Relaxed structures: Sc3In2N5

Biaxial strain was applied to Sc3In2N5 in the (001) plane. Positive strain is tensile. The atoms and the rest of the lattice relaxed, so that the only stress is the imposed one.

Sc3In2N5 (I4/mmm), relaxed in PBEsol (VASP):
{"group": "I4/mmm", "cell": {"a": 3.213, "c": 22.792}, "sites": [["In", "4e", 0, 0, 0.3015], ["N", "2a", 0, 0, 0], ["N", "4e", 0, 0, 0.1983], ["N", "4e", 0, 0, 0.4041], ["Sc", "2b", 0, 0, 0.5], ["Sc", "4e", 0, 0, 0.0976]]}

Sc3In2N5 (I4/mmm), relaxed in revTPSS (VASP):
{"group": "I4/mmm", "cell": {"a": 3.238, "c": 22.945}, "sites": [["In", "4e", 0, 0, 0.3012], ["N", "2a", 0, 0, 0], ["N", "4e", 0, 0, 0.1984], ["N", "4e", 0, 0, 0.4037], ["Sc", "2b", 0, 0, 0.5], ["Sc", "4e", 0, 0, 0.098]]}

Sc3In2N5 (I4/mmm), -1% biaxial strain in the (001) plane, relaxed in PBEsol (VASP):
{"group": "I4/mmm", "cell": {"a": 3.181, "c": 22.97}, "sites": [["In", "4e", 0, 0, 0.3017], ["N", "2a", 0, 0, 0], ["N", "4e", 0, 0, 0.1981], ["N", "4e", 0, 0, 0.4044], ["Sc", "2b", 0, 0, 0.5], ["Sc", "4e", 0, 0, 0.0974]]}

Sc3In2N5 (I4/mmm), -1% biaxial strain in the (001) plane, relaxed in PBE (Quantum ESPRESSO):
{"group": "I4/mmm", "cell": {"a": 3.209, "c": 23.214}, "sites": [["In", "4e", 0, 0, 0.3018], ["N", "2a", 0, 0, 0], ["N", "4e", 0, 0, 0.1978], ["N", "4e", 0, 0, 0.4046], ["Sc", "2b", 0, 0, 0.5], ["Sc", "4e", 0, 0, 0.097]]}

Sc3In2N5 (I4/mmm), -1% biaxial strain in the (001) plane, relaxed in revTPSS (VASP):
{"group": "I4/mmm", "cell": {"a": 3.205, "c": 23.107}, "sites": [["In", "4e", 0, 0, 0.3013], ["N", "2a", 0, 0, 0], ["N", "4e", 0, 0, 0.1982], ["N", "4e", 0, 0, 0.4039], ["Sc", "2b", 0, 0, 0.5], ["Sc", "4e", 0, 0, 0.0978]]}

Sc3In2N5 (I4/mmm), -2% biaxial strain in the (001) plane, relaxed in PBEsol (VASP):
{"group": "I4/mmm", "cell": {"a": 3.149, "c": 23.154}, "sites": [["In", "4e", 0, 0, 0.3019], ["N", "2a", 0, 0, 0], ["N", "4e", 0, 0, 0.1978], ["N", "4e", 0, 0, 0.4046], ["Sc", "2b", 0, 0, 0.5], ["Sc", "4e", 0, 0, 0.0971]]}

Sc3In2N5 (I4/mmm), -2% biaxial strain in the (001) plane, relaxed in PBE (Quantum ESPRESSO):
{"group": "I4/mmm", "cell": {"a": 3.177, "c": 23.413}, "sites": [["In", "4e", 0, 0, 0.3019], ["N", "2a", 0, 0, 0], ["N", "4e", 0, 0, 0.1975], ["N", "4e", 0, 0, 0.4049], ["Sc", "2b", 0, 0, 0.5], ["Sc", "4e", 0, 0, 0.0967]]}

Sc3In2N5 (I4/mmm), -2% biaxial strain in the (001) plane, relaxed in revTPSS (VASP):
{"group": "I4/mmm", "cell": {"a": 3.173, "c": 23.274}, "sites": [["In", "4e", 0, 0, 0.3015], ["N", "2a", 0, 0, 0], ["N", "4e", 0, 0, 0.198], ["N", "4e", 0, 0, 0.4041], ["Sc", "2b", 0, 0, 0.5], ["Sc", "4e", 0, 0, 0.0976]]}

Sc3In2N5 (I4/mmm), -3% biaxial strain in the (001) plane, relaxed in PBEsol (VASP):
{"group": "I4/mmm", "cell": {"a": 3.117, "c": 23.345}, "sites": [["In", "4e", 0, 0, 0.3021], ["N", "2a", 0, 0, 0], ["N", "4e", 0, 0, 0.1975], ["N", "4e", 0, 0, 0.4048], ["Sc", "2b", 0, 0, 0.5], ["Sc", "4e", 0, 0, 0.0968]]}

Sc3In2N5 (I4/mmm), -3% biaxial strain in the (001) plane, relaxed in PBE (Quantum ESPRESSO):
{"group": "I4/mmm", "cell": {"a": 3.144, "c": 23.625}, "sites": [["In", "4e", 0, 0, 0.3022], ["N", "2a", 0, 0, 0], ["N", "4e", 0, 0, 0.1972], ["N", "4e", 0, 0, 0.4051], ["Sc", "2b", 0, 0, 0.5], ["Sc", "4e", 0, 0, 0.0965]]}

Sc3In2N5 (I4/mmm), -3% biaxial strain in the (001) plane, relaxed in revTPSS (VASP):
{"group": "I4/mmm", "cell": {"a": 3.14, "c": 23.447}, "sites": [["In", "4e", 0, 0, 0.3016], ["N", "2a", 0, 0, 0], ["N", "4e", 0, 0, 0.1977], ["N", "4e", 0, 0, 0.4043], ["Sc", "2b", 0, 0, 0.5], ["Sc", "4e", 0, 0, 0.0973]]}

Sc3In2N5 (I4/mmm), -3% biaxial strain in the (001) plane, other dimensions held, relaxed in PBEsol (VASP):
{"group": "I4/mmm", "cell": {"a": 3.117, "c": 22.791}, "sites": [["In", "4e", 0, 0, 0.3018], ["N", "2a", 0, 0, 0], ["N", "4e", 0, 0, 0.198], ["N", "4e", 0, 0, 0.4043], ["Sc", "2b", 0, 0, 0.5], ["Sc", "4e", 0, 0, 0.0975]]}

Sc3In2N5 (I4/mmm), -3% biaxial strain in the (001) plane, other dimensions held, relaxed in PBE (Quantum ESPRESSO):
{"group": "I4/mmm", "cell": {"a": 3.144, "c": 23.02}, "sites": [["In", "4e", 0, 0, 0.3018], ["N", "2a", 0, 0, 0], ["N", "4e", 0, 0, 0.1978], ["N", "4e", 0, 0, 0.4045], ["Sc", "2b", 0, 0, 0.5], ["Sc", "4e", 0, 0, 0.0972]]}

Sc3In2N5 (I4/mmm), -3% biaxial strain in the (001) plane, other dimensions held, relaxed in revTPSS (VASP):
{"group": "I4/mmm", "cell": {"a": 3.14, "c": 22.95}, "sites": [["In", "4e", 0, 0, 0.3015], ["N", "2a", 0, 0, 0], ["N", "4e", 0, 0, 0.1981], ["N", "4e", 0, 0, 0.4039], ["Sc", "2b", 0, 0, 0.5], ["Sc", "4e", 0, 0, 0.0979]]}
